CuGaBS4 (I-4)

CuGaBS4 was modelled from CuGaBTe4 (I-4; itself made from ZnGa2S4 by substitution) by replacing Te by S.

We optimised the atoms and lattice with plane-wave PBE in VASP, keeping the symmetry. For comparison we relaxed it with the machine-learned potential MACE-MPA-0.

Computing times, on virtual CPUs of a shared server
Method | k-points | One run
PBE (VASP) | 9×9×9 | 4 min on 4 CPUs
MACE-MPA-0 | n/a | under 1 s on 1 CPU
One run is the wall time to compute the 7-atom cell from scratch, at fixed geometry with those k-points, plus any analysis of its bands, orbitals and charges, which differs between methods.

The density of states is a broadened average over interpolated bands, and can be 20% or more from the value at the Fermi level itself. The formation energy's elemental references include the S8 molecule.

The crystal is tetragonal (I-4). Its primitive cell in fractional coordinates:
a, b, c = 6.35, 6.35, 6.35 Å; α, β, γ = 135.34°, 135.34°, 64.99°
B 0.75 0.25 0.5
Cu 0.5 0.5 0
Ga 0.25 0.75 0.5
S 0.0719 0.1373 0.4743
S 0.4024 0.9281 0.0654
S 0.6631 0.5976 0.5257
S 0.8627 0.3369 0.9346

Property | Method and value
Formation energy (eV/atom) | PBE gives −0.390, MACE-MPA-0 gives −0.395
Volume per atom (Å³) | PBE gives 17.81, MACE-MPA-0 gives 17.82
Bulk modulus (GPa) | MACE-MPA-0 gives 50
Density of states at E_F (states/eV per atom) | PBE gives 0.50

It has no band gap in PBE, and the states at the Fermi level are mainly S p and Cu d.

At 0 K, MACE-MPA-0 finds no imaginary vibration in a supercell of 56 atoms.